Relaxed structures: SnGe

Hydrostatic pressure was applied to SnGe. The atoms and the lattice relaxed at each pressure.

SnGe (C2/m), relaxed in r2SCAN+rVV10 (our DFT code):
{"group": "C2/m", "cell": {"a": 14.241, "b": 4.316, "c": 7.486, "beta": 99.68}, "sites": [["Ge", "4i", 0.088, 0.5, 0.0235], ["Ge", "4i", 0.1526, 0.5, 0.7388], ["Sn", "4i", 0.0997, 0, 0.5438], ["Sn", "4i", 0.159, 0, 0.2025]]}

SnGe (C2/m), relaxed in HSE06 (our DFT code):
{"group": "C2/m", "cell": {"a": 14.306, "b": 4.336, "c": 7.514, "beta": 99.72}, "sites": [["Ge", "4i", 0.0883, 0.5, 0.0233], ["Ge", "4i", 0.1529, 0.5, 0.7379], ["Sn", "4i", 0.0995, 0, 0.5434], ["Sn", "4i", 0.1588, 0, 0.2027]]}

SnGe (C2/m), relaxed in HSEsol (our DFT code):
{"group": "C2/m", "cell": {"a": 14.159, "b": 4.293, "c": 7.439, "beta": 99.7}, "sites": [["Ge", "4i", 0.0882, 0.5, 0.0232], ["Ge", "4i", 0.1528, 0.5, 0.7376], ["Sn", "4i", 0.0996, 0, 0.5431], ["Sn", "4i", 0.1589, 0, 0.2023]]}

SnGe (C2/m), relaxed in LDA (CP2K):
{"group": "C2/m", "cell": {"a": 14.041, "b": 4.257, "c": 7.372, "beta": 99.69}, "sites": [["Ge", "4i", 0.0883, 0.5, 0.0234], ["Ge", "4i", 0.1529, 0.5, 0.7373], ["Sn", "4i", 0.0993, 0, 0.5426], ["Sn", "4i", 0.1587, 0, 0.2031]]}

SnGe (C2/m), at 2 GPa, relaxed in r2SCAN (our DFT code):
{"group": "C2/m", "cell": {"a": 14.143, "b": 4.286, "c": 7.435, "beta": 99.68}, "sites": [["Ge", "4i", 0.088, 0.5, 0.0237], ["Ge", "4i", 0.1526, 0.5, 0.739], ["Sn", "4i", 0.0998, 0, 0.5439], ["Sn", "4i", 0.159, 0, 0.2026]]}

SnGe (C2/m), at 2 GPa, relaxed in PBEsol (our DFT code):
{"group": "C2/m", "cell": {"a": 14.099, "b": 4.276, "c": 7.414, "beta": 99.7}, "sites": [["Ge", "4i", 0.088, 0.5, 0.024], ["Ge", "4i", 0.1524, 0.5, 0.7386], ["Sn", "4i", 0.0999, 0, 0.5433], ["Sn", "4i", 0.1592, 0, 0.2024]]}

SnGe (C2/m), at 2 GPa, relaxed in r2SCAN+rVV10 (our DFT code):
{"group": "C2/m", "cell": {"a": 14.086, "b": 4.269, "c": 7.406, "beta": 99.68}, "sites": [["Ge", "4i", 0.088, 0.5, 0.024], ["Ge", "4i", 0.1525, 0.5, 0.7392], ["Sn", "4i", 0.0999, 0, 0.5439], ["Sn", "4i", 0.1591, 0, 0.2027]]}

SnGe (C2/m), at 2 GPa, relaxed in HSE06 (our DFT code):
{"group": "C2/m", "cell": {"a": 14.141, "b": 4.287, "c": 7.429, "beta": 99.7}, "sites": [["Ge", "4i", 0.0882, 0.5, 0.0237], ["Ge", "4i", 0.1527, 0.5, 0.738], ["Sn", "4i", 0.0997, 0, 0.5434], ["Sn", "4i", 0.159, 0, 0.2027]]}

SnGe (C2/m), at 2 GPa, relaxed in HSEsol (our DFT code):
{"group": "C2/m", "cell": {"a": 14.01, "b": 4.249, "c": 7.361, "beta": 99.69}, "sites": [["Ge", "4i", 0.0881, 0.5, 0.0239], ["Ge", "4i", 0.1526, 0.5, 0.7381], ["Sn", "4i", 0.0997, 0, 0.5433], ["Sn", "4i", 0.159, 0, 0.2026]]}

SnGe (C2/m), at 4 GPa, relaxed in r2SCAN (our DFT code):
{"group": "C2/m", "cell": {"a": 14.003, "b": 4.244, "c": 7.362, "beta": 99.69}, "sites": [["Ge", "4i", 0.0879, 0.5, 0.0242], ["Ge", "4i", 0.1524, 0.5, 0.7392], ["Sn", "4i", 0.0999, 0, 0.5439], ["Sn", "4i", 0.1592, 0, 0.2027]]}

SnGe (C2/m), at 4 GPa, relaxed in PBEsol (our DFT code):
{"group": "C2/m", "cell": {"a": 13.958, "b": 4.233, "c": 7.339, "beta": 99.71}, "sites": [["Ge", "4i", 0.0879, 0.5, 0.0246], ["Ge", "4i", 0.1521, 0.5, 0.7389], ["Sn", "4i", 0.1, 0, 0.5432], ["Sn", "4i", 0.1595, 0, 0.2025]]}

SnGe (C2/m), at 4 GPa, relaxed in r2SCAN+rVV10 (our DFT code):
{"group": "C2/m", "cell": {"a": 13.95, "b": 4.228, "c": 7.335, "beta": 99.69}, "sites": [["Ge", "4i", 0.0879, 0.5, 0.0246], ["Ge", "4i", 0.1523, 0.5, 0.7395], ["Sn", "4i", 0.1, 0, 0.544], ["Sn", "4i", 0.1593, 0, 0.2028]]}

SnGe (C2/m), at 4 GPa, relaxed in HSE06 (our DFT code):
{"group": "C2/m", "cell": {"a": 14.003, "b": 4.245, "c": 7.357, "beta": 99.7}, "sites": [["Ge", "4i", 0.0881, 0.5, 0.0242], ["Ge", "4i", 0.1525, 0.5, 0.7383], ["Sn", "4i", 0.0998, 0, 0.5433], ["Sn", "4i", 0.1591, 0, 0.2027]]}

SnGe (C2/m), at 4 GPa, relaxed in HSEsol (our DFT code):
{"group": "C2/m", "cell": {"a": 13.884, "b": 4.21, "c": 7.296, "beta": 99.7}, "sites": [["Ge", "4i", 0.0881, 0.5, 0.0242], ["Ge", "4i", 0.1524, 0.5, 0.7383], ["Sn", "4i", 0.0998, 0, 0.5432], ["Sn", "4i", 0.1592, 0, 0.2026]]}

SnGe (C2/m), at 6 GPa, relaxed in r2SCAN (our DFT code):
{"group": "C2/m", "cell": {"a": 13.88, "b": 4.207, "c": 7.299, "beta": 99.69}, "sites": [["Ge", "4i", 0.0879, 0.5, 0.0248], ["Ge", "4i", 0.1522, 0.5, 0.7396], ["Sn", "4i", 0.1, 0, 0.544], ["Sn", "4i", 0.1594, 0, 0.2029]]}

SnGe (C2/m), at 6 GPa, relaxed in PBEsol (our DFT code):
{"group": "C2/m", "cell": {"a": 13.835, "b": 4.195, "c": 7.273, "beta": 99.71}, "sites": [["Ge", "4i", 0.0879, 0.5, 0.0252], ["Ge", "4i", 0.1518, 0.5, 0.7392], ["Sn", "4i", 0.1001, 0, 0.5432], ["Sn", "4i", 0.1597, 0, 0.2026]]}

SnGe (C2/m), at 6 GPa, relaxed in r2SCAN+rVV10 (our DFT code):
{"group": "C2/m", "cell": {"a": 13.833, "b": 4.193, "c": 7.274, "beta": 99.69}, "sites": [["Ge", "4i", 0.0878, 0.5, 0.0252], ["Ge", "4i", 0.1521, 0.5, 0.74], ["Sn", "4i", 0.1001, 0, 0.5441], ["Sn", "4i", 0.1595, 0, 0.2031]]}

SnGe (C2/m), at 6 GPa, relaxed in HSE06 (our DFT code):
{"group": "C2/m", "cell": {"a": 13.883, "b": 4.209, "c": 7.295, "beta": 99.7}, "sites": [["Ge", "4i", 0.088, 0.5, 0.0246], ["Ge", "4i", 0.1523, 0.5, 0.7386], ["Sn", "4i", 0.0999, 0, 0.5433], ["Sn", "4i", 0.1593, 0, 0.2028]]}

SnGe (C2/m), at 6 GPa, relaxed in HSEsol (our DFT code):
{"group": "C2/m", "cell": {"a": 13.772, "b": 4.177, "c": 7.237, "beta": 99.7}, "sites": [["Ge", "4i", 0.088, 0.5, 0.0248], ["Ge", "4i", 0.1522, 0.5, 0.7387], ["Sn", "4i", 0.0999, 0, 0.5433], ["Sn", "4i", 0.1594, 0, 0.2028]]}

SnGe (C2/m), at 8 GPa, relaxed in r2SCAN (our DFT code):
{"group": "C2/m", "cell": {"a": 13.772, "b": 4.175, "c": 7.242, "beta": 99.69}, "sites": [["Ge", "4i", 0.0878, 0.5, 0.0254], ["Ge", "4i", 0.152, 0.5, 0.7401], ["Sn", "4i", 0.1001, 0, 0.5442], ["Sn", "4i", 0.1595, 0, 0.2032]]}

SnGe (C2/m), at 8 GPa, relaxed in PBEsol (our DFT code):
{"group": "C2/m", "cell": {"a": 13.724, "b": 4.162, "c": 7.214, "beta": 99.72}, "sites": [["Ge", "4i", 0.0878, 0.5, 0.0258], ["Ge", "4i", 0.1515, 0.5, 0.7394], ["Sn", "4i", 0.1002, 0, 0.543], ["Sn", "4i", 0.16, 0, 0.2026]]}

SnGe (C2/m), at 8 GPa, relaxed in r2SCAN+rVV10 (our DFT code):
{"group": "C2/m", "cell": {"a": 13.728, "b": 4.161, "c": 7.22, "beta": 99.7}, "sites": [["Ge", "4i", 0.0878, 0.5, 0.0259], ["Ge", "4i", 0.1518, 0.5, 0.7405], ["Sn", "4i", 0.1002, 0, 0.5443], ["Sn", "4i", 0.1597, 0, 0.2035]]}

SnGe (C2/m), at 8 GPa, relaxed in HSE06 (our DFT code):
{"group": "C2/m", "cell": {"a": 13.776, "b": 4.177, "c": 7.24, "beta": 99.71}, "sites": [["Ge", "4i", 0.088, 0.5, 0.025], ["Ge", "4i", 0.1521, 0.5, 0.7389], ["Sn", "4i", 0.1, 0, 0.5433], ["Sn", "4i", 0.1595, 0, 0.2029]]}

SnGe (C2/m), at 8 GPa, relaxed in HSEsol (our DFT code):
{"group": "C2/m", "cell": {"a": 13.671, "b": 4.147, "c": 7.184, "beta": 99.71}, "sites": [["Ge", "4i", 0.0879, 0.5, 0.0253], ["Ge", "4i", 0.152, 0.5, 0.739], ["Sn", "4i", 0.1, 0, 0.5433], ["Sn", "4i", 0.1595, 0, 0.2029]]}

SnGe (C2/m), at 8 GPa, relaxed in LDA (CP2K):
{"group": "C2/m", "cell": {"a": 13.534, "b": 4.102, "c": 7.107, "beta": 99.71}, "sites": [["Ge", "4i", 0.088, 0.5, 0.025], ["Ge", "4i", 0.1522, 0.5, 0.7382], ["Sn", "4i", 0.0997, 0, 0.5425], ["Sn", "4i", 0.1594, 0, 0.2033]]}
